Orthorhombic Cu2Ga2HfSnO8 from first principles

Cu2Ga2HfSnO8 was built from CuInSnO4 (Imma; itself made from Zn2SnO4 by substitution) by replacing 50% of the Sn by Hf in an ordered pattern, then replacing In by Ga.

We optimised the atoms and lattice with plane-wave r2SCAN in VASP, keeping the symmetry. For comparison we relaxed it with PBEsol (VASP) and the machine-learned potential SevenNet-l3i5.

Computing times, on virtual CPUs of a shared Intel Xeon server
Method | k-points | One run
r2SCAN (VASP) | 7×7×7 | 8.5 min on 16 CPUs
PBEsol (VASP) | 7×7×7 | 2.9 min on 12 CPUs
MS2 (VASP) | 7×7×7 | 21 min on 16 CPUs
SevenNet-l3i5 | n/a | 1.1 s on 1 CPU
One run is the wall time to compute the 14-atom cell from scratch, at fixed geometry with those k-points, plus any analysis of its bands, orbitals and charges, which differs between methods.

r2SCAN often misses the gap of magnetic compounds like this one. The density of states is a broadened average over interpolated bands, and can be 20% or more from the value at the Fermi level itself. The spins were started parallel, and another order may lie lower.

data_Cu2Ga2HfSnO8
_symmetry_space_group_name_H-M 'Imm2'
_symmetry_Int_Tables_number 44
_cell_length_a 5.953
_cell_length_b 6.054
_cell_length_c 8.993
_cell_angle_alpha 90
_cell_angle_beta 90
_cell_angle_gamma 90
loop_
_atom_site_label
_atom_site_fract_x
_atom_site_fract_y
_atom_site_fract_z
O1 0.2275 0 0.9894
O2 0 0.249 0.2219
O3 0.2721 0 0.5038
O4 0 0.2681 0.7788
Cu1 0.2455 0 0.2553
Ga1 0 0.2501 0.9992
Hf1 0 0.5 0.3583
Sn1 0 0 0.6447

At 0 K, SevenNet-l3i5 finds no imaginary vibration at the zone centre.

Formation energy (eV/atom): r2SCAN gives −1.818, PBEsol gives −1.688, SevenNet-l3i5 gives −1.604
Spin moment per atom (μB): r2SCAN gives 0.03, PBEsol gives 0.03
Volume per atom (Å³): r2SCAN gives 11.57, PBEsol gives 11.53, SevenNet-l3i5 gives 11.95
Bulk modulus (GPa): SevenNet-l3i5 gives 153
Density of states within 0.4 eV of E_F (states/eV per atom): r2SCAN gives 0.23, PBEsol gives 0.29

It has no band gap in r2SCAN, and the states at the Fermi level are mainly Cu d.